Relaxed structures: Ba2Sr6Au

Films of Ba2Sr6Au with (111) faces were cut to different thicknesses. Each has the bulk's composition, and bare surfaces. Indices refer to the conventional cell of the ordered crystal (Fm-3m). The in-plane lattice was held at the bulk's, and all atoms relaxed.

Ba2Sr6Au (Fm-3m), relaxed in r2SCAN+SOC:
{"group": "Fm-3m", "cell": {"a": 12.457}, "sites": [["Au", "4a", 0, 0, 0], ["Ba", "8c", 0.25, 0.25, 0.25], ["Sr", "24e", 0, 0, 0.2478]]}

The (111) surface of Ba2Sr6Au (Fm-3m), 7.0 Å film, relaxed in r2SCAN:
9
Lattice="8.8125 0 0 -4.4062 7.6318 0 0 0 16.515" pbc="T T F"
Sr 4.406 0.028 6.529
Sr 2.227 3.802 6.529
Sr 6.585 3.802 6.529
Ba 0 0 6.637
Au 4.406 2.544 8.258
Ba 0 5.088 9.878
Sr 2.227 1.286 9.986
Sr 6.585 1.286 9.986
Sr 4.406 5.06 9.986

The (111) surface of Ba2Sr6Au (Fm-3m), 7.0 Å film, relaxed in PBEsol:
9
Lattice="8.6099 0 0 -4.3049 7.4564 0 0 0 16.515" pbc="T T F"
Sr 4.305 0.015 6.544
Sr 2.166 3.721 6.544
Sr 6.444 3.721 6.544
Ba 0 0 6.695
Au 4.305 2.485 8.258
Ba 0 4.971 9.82
Sr 2.166 1.25 9.971
Sr 6.444 1.25 9.971
Sr 4.305 4.956 9.971

The (111) surface of Ba2Sr6Au (Fm-3m), 7.0 Å film, relaxed in r2SCAN+SOC:
9
Lattice="8.8084 0 0 -4.4042 7.6283 0 0 0 16.515" pbc="T T F"
Sr 4.404 0.032 6.536
Sr 2.229 3.798 6.536
Sr 6.579 3.798 6.536
Ba 0 0 6.628
Au 4.404 2.543 8.258
Ba 0 5.086 9.887
Sr 2.229 1.287 9.979
Sr 6.579 1.287 9.979
Sr 4.404 5.054 9.979

The (111) surface of Ba2Sr6Au (Fm-3m), 14.1 Å film, relaxed in r2SCAN:
18
Lattice="8.8125 0 0 -4.4062 7.6318 0 0 0 23.5451" pbc="T T F"
Ba 0 0 6.525
Sr 4.406 0.023 6.454
Sr 2.223 3.804 6.454
Sr 6.589 3.804 6.454
Au 4.406 2.544 8.184
Ba 0 5.088 9.889
Sr 2.224 1.284 9.983
Sr 6.588 1.284 9.983
Sr 4.406 5.064 9.983
Sr 0 2.568 13.562
Sr -2.182 6.348 13.562
Sr 2.182 6.348 13.562
Ba 4.406 2.544 13.656
Au 0 5.088 15.361
Ba 0 0 17.02
Sr -2.183 3.827 17.091
Sr 2.183 3.827 17.091
Sr 0 7.609 17.091

The (111) surface of Ba2Sr6Au (Fm-3m), 14.1 Å film, relaxed in PBEsol:
18
Lattice="8.6099 0 0 -4.3049 7.4564 0 0 0 23.5451" pbc="T T F"
Sr 4.305 0.008 6.547
Sr 2.159 3.724 6.547
Sr 6.451 3.724 6.547
Ba 0 0 6.661
Au 4.305 2.485 8.253
Ba 0 4.971 9.926
Sr 2.166 1.25 10.029
Sr 6.444 1.25 10.029
Sr 4.305 4.956 10.029
Sr 0 2.501 13.516
Sr -2.139 6.206 13.516
Sr 2.139 6.206 13.516
Ba 4.305 2.485 13.619
Au 0 4.971 15.292
Ba 0 0 16.884
Sr -2.146 3.732 16.998
Sr 2.146 3.732 16.998
Sr 0 7.449 16.998

The (111) surface of Ba2Sr6Au (Fm-3m), 14.1 Å film, relaxed in r2SCAN+SOC:
18
Lattice="8.8084 0 0 -4.4042 7.6283 0 0 0 23.5451" pbc="T T F"
Ba 0 0 6.521
Sr 4.404 0.027 6.465
Sr 2.226 3.801 6.465
Sr 6.583 3.801 6.465
Au 4.404 2.543 8.185
Ba 0 5.086 9.897
Sr 2.228 1.286 9.978
Sr 6.58 1.286 9.978
Sr 4.404 5.055 9.978
Ba 4.404 2.543 13.648
Sr 0 2.573 13.567
Sr -2.176 6.342 13.567
Sr 2.176 6.342 13.567
Au 0 5.086 15.36
Ba 0 0 17.024
Sr -2.179 3.828 17.08
Sr 2.179 3.828 17.08
Sr 0 7.601 17.08

The (111) surface of Ba2Sr6Au (Fm-3m), 21.1 Å film, relaxed in r2SCAN:
27
Lattice="8.8125 0 0 -4.4062 7.6318 0 0 0 30.5751" pbc="T T F"
Sr 4.406 0.018 6.418
Sr 2.219 3.807 6.418
Sr 6.593 3.807 6.418
Ba 0 0 6.483
Au 4.406 2.544 8.137
Sr 2.219 1.281 9.922
Sr 6.593 1.281 9.922
Ba 0 5.088 9.867
Sr 4.406 5.069 9.922
Ba 4.406 2.544 13.523
Sr 0 2.566 13.5
Sr -2.184 6.349 13.5
Sr 2.184 6.349 13.5
Au 0 5.088 15.288
Ba 0 0 17.053
Sr -2.184 3.827 17.075
Sr 2.184 3.827 17.075
Sr 0 7.61 17.075
Sr 2.187 1.263 20.653
Sr 6.626 1.263 20.653
Ba 0 5.088 20.708
Sr 4.406 5.107 20.653
Au 0 0 22.438
Ba 4.406 2.544 24.092
Sr 0 2.525 24.158
Sr -2.219 6.369 24.158
Sr 2.219 6.369 24.158

The (111) surface of Ba2Sr6Au (Fm-3m), 21.1 Å film, relaxed in PBEsol:
27
Lattice="8.6099 0 0 -4.3049 7.4564 0 0 0 30.5751" pbc="T T F"
Sr 4.305 0.005 6.559
Sr 2.157 3.726 6.559
Sr 6.453 3.726 6.559
Ba 0 0 6.67
Au 4.305 2.485 8.26
Sr 2.16 1.247 10.027
Sr 6.45 1.247 10.027
Ba 0 4.971 9.957
Sr 4.305 4.962 10.027
Sr 0 2.495 13.526
Sr -2.144 6.209 13.526
Sr 2.144 6.209 13.526
Ba 4.305 2.485 13.551
Au 0 4.971 15.288
Ba 0 0 17.024
Sr -2.144 3.733 17.049
Sr 2.144 3.733 17.049
Sr 0 7.447 17.049
Sr 2.145 1.238 20.548
Sr 6.465 1.238 20.548
Sr 4.305 4.98 20.548
Ba 0 4.971 20.618
Au 0 0 22.315
Ba 4.305 2.485 23.905
Sr 0 2.48 24.016
Sr -2.157 6.216 24.016
Sr 2.157 6.216 24.016

The (111) surface of Ba2Sr6Au (Fm-3m), 21.1 Å film, relaxed in r2SCAN+SOC:
27
Lattice="8.8084 0 0 -4.4042 7.6283 0 0 0 30.5751" pbc="T T F"
Ba 0 0 6.45
Sr 4.404 0.025 6.395
Sr 2.223 3.802 6.395
Sr 6.585 3.802 6.395
Au 4.404 2.543 8.11
Ba 0 5.086 9.846
Sr 2.225 1.284 9.896
Sr 6.584 1.284 9.896
Sr 4.404 5.06 9.896
Ba 4.404 2.543 13.516
Sr 0 2.573 13.498
Sr -2.176 6.342 13.498
Sr 2.176 6.342 13.498
Au 0 5.086 15.288
Ba 0 0 17.059
Sr -2.176 3.829 17.077
Sr 2.176 3.829 17.077
Sr 0 7.598 17.077
Sr 2.18 1.258 20.679
Sr 6.629 1.258 20.679
Ba 0 5.086 20.729
Sr 4.404 5.111 20.679
Au 0 0 22.465
Ba 4.404 2.543 24.125
Sr 0 2.518 24.18
Sr -2.223 6.369 24.18
Sr 2.223 6.369 24.18
